Relaxed structures: BaFeO3

In BaFeO3, one O atom in 18 (site 2 of 2) was replaced by S or Cl. All runs used one cell of 30 atoms, in which the atoms and the lattice relaxed.

S substituting for O (site 2 of 2) in BaFeO3 (P63/mmc), 1 in 18, spin-polarized, relaxed in r2SCAN:
30
Lattice="5.674 0 0 -2.837 4.9715 0.0376 0 0.1072 13.8389" pbc="T T T"
Fe 0 0.038 0.021
O 1.464 0.886 1.152
O 4.21 0.886 1.152
O 2.837 3.26 1.2
Ba 0 3.329 1.253
Fe 2.837 1.665 2.154
O 2.837 0.214 3.382
Ba 2.837 4.952 3.436
O 1.616 2.338 3.46
O 4.058 2.338 3.46
Fe 2.837 1.567 4.73
Ba 0 3.311 5.47
O 1.479 0.733 5.653
O 4.195 0.733 5.653
O 2.837 3.143 5.809
Fe 2.837 4.781 6.845
S 0 1.77 7.983
O -1.377 4.233 8.157
O 1.377 4.233 8.157
Ba 2.837 1.726 8.259
Fe 0 3.576 9.191
Ba 0 0.107 10.51
O -1.224 2.82 10.474
O 1.224 2.82 10.474
O 0 4.969 10.525
Fe 0 3.482 11.756
Ba 2.837 1.809 12.641
O 0 1.884 12.719
O -1.372 4.262 12.776
O 1.372 4.262 12.776

S substituting for O (site 2 of 2) in BaFeO3 (P63/mmc), 1 in 18, spin-polarized, relaxed in PBEsol:
30
Lattice="5.6215 0 0 -2.8108 4.9187 0.0361 0 0.103 13.7292" pbc="T T T"
Fe 0 0.034 0.023
O 1.443 0.872 1.133
O 4.179 0.872 1.133
O 2.811 3.242 1.178
Ba 0 3.292 1.24
Fe 2.811 1.65 2.136
O 2.811 0.188 3.356
O 1.583 2.325 3.431
O 4.039 2.325 3.431
Ba 2.811 4.9 3.404
Fe 2.811 1.548 4.695
Ba 0 3.28 5.426
O 1.453 0.717 5.618
O 4.169 0.717 5.618
O 2.811 3.108 5.773
Fe 2.811 4.745 6.788
S 0 1.738 7.912
O -1.373 4.19 8.078
O 1.373 4.19 8.078
Ba 2.811 1.726 8.21
Fe 0 3.545 9.119
Ba 0 0.103 10.433
O -1.228 2.776 10.384
O 1.228 2.776 10.384
O 0 4.938 10.44
Fe 0 3.436 11.66
Ba 2.811 1.782 12.545
O 0 1.84 12.625
O -1.366 4.211 12.681
O 1.366 4.211 12.681

S substituting for O (site 2 of 2) in BaFeO3 (P63/mmc), 1 in 18, spin-polarized, relaxed in HSE06 (doubtful: the cells may differ in a second way, such as a distortion that only some of them made, so their differences needn't come from the stated change):
30
Lattice="5.6906 0 0 -2.8453 5.0079 0.0018 0 0.0073 13.9959" pbc="T T T"
O 1.497 0.846 1.216
O 4.193 0.846 1.216
O 2.845 3.178 1.232
Ba 0 3.288 1.236
Fe 2.845 1.61 2.165
O 2.845 0.185 3.422
Ba 2.845 4.935 3.411
O 1.637 2.303 3.499
O 4.054 2.303 3.499
Fe 2.845 1.552 4.723
Ba 0 3.29 5.57
O 1.467 0.688 5.699
O 4.224 0.688 5.699
O 2.845 3.178 5.855
Fe 2.845 4.882 6.679
S 0 1.703 8.154
O -1.33 4.219 8.247
O 1.33 4.219 8.247
Ba 2.845 1.772 8.283
Fe 0 3.669 9.264
O 2.845 0.091 10.482
Ba 0 0.052 10.62
O -1.211 2.861 10.597
O 1.211 2.861 10.597
Fe 0 3.455 11.857
Ba 2.845 1.704 12.756
O 0 1.565 12.929
O -1.36 4.129 12.934
O 1.36 4.129 12.934
Fe 0 0.023 13.94

Cl substituting for O (site 2 of 2) in BaFeO3 (P63/mmc), 1 in 18, spin-polarized, relaxed in r2SCAN:
30
Lattice="5.6603 0 0 -2.8301 4.9799 0.0507 0 0.1431 13.8747" pbc="T T T"
Fe 0 0.041 0.003
O 1.46 0.884 1.161
O 4.201 0.884 1.161
O 2.83 3.25 1.21
Ba 0 3.334 1.263
Fe 2.83 1.655 2.158
O 2.83 0.204 3.395
Ba 2.83 4.96 3.449
O 1.612 2.331 3.475
O 4.048 2.331 3.475
Fe 2.83 1.564 4.727
Ba 0 3.318 5.46
O 1.456 0.733 5.703
O 4.204 0.733 5.703
O 2.83 3.141 5.836
Fe 2.83 4.749 6.822
Cl 0 1.841 8.025
Ba 2.83 1.729 8.221
O -1.399 4.289 8.209
O 1.399 4.289 8.209
Fe 0 3.7 9.289
Ba 0 0.133 10.537
O -1.221 2.884 10.512
O 1.221 2.884 10.512
O 0 5.029 10.527
Fe 0 3.51 11.804
Ba 2.83 1.854 12.688
O 0 1.903 12.76
O -1.369 4.31 12.825
O 1.369 4.31 12.825

Cl substituting for O (site 2 of 2) in BaFeO3 (P63/mmc), 1 in 18, spin-polarized, relaxed in HSE06 (doubtful: the cells may differ in a second way, such as a distortion that only some of them made, so their differences needn't come from the stated change):
30
Lattice="5.6377 0 0 -2.8188 5.0205 0.0283 0 0.0813 13.9047" pbc="T T T"
O 1.453 0.859 1.192
O 4.185 0.859 1.192
Ba 0 3.372 1.224
O 2.819 3.131 1.277
Fe 2.819 1.618 2.167
O 2.819 0.145 3.409
Ba 2.819 4.954 3.434
O 1.613 2.272 3.492
O 4.024 2.272 3.492
Fe 2.819 1.494 4.738
Ba 0 3.289 5.429
O 1.452 0.666 5.714
O 4.185 0.666 5.714
O 2.819 3.108 5.863
Fe 2.819 4.722 6.81
Cl 0 1.866 8.011
Ba 2.819 1.671 8.189
O -1.402 4.318 8.24
O 1.402 4.318 8.24
Fe 0 3.711 9.286
Ba 0 0.107 10.508
O -1.203 2.906 10.528
O 1.203 2.906 10.528
O 0 5.041 10.535
Fe 0 3.561 11.781
Ba 2.819 1.878 12.681
O 0 1.905 12.799
O -1.384 4.346 12.848
O 1.384 4.346 12.848
Fe 0 0.262 13.778
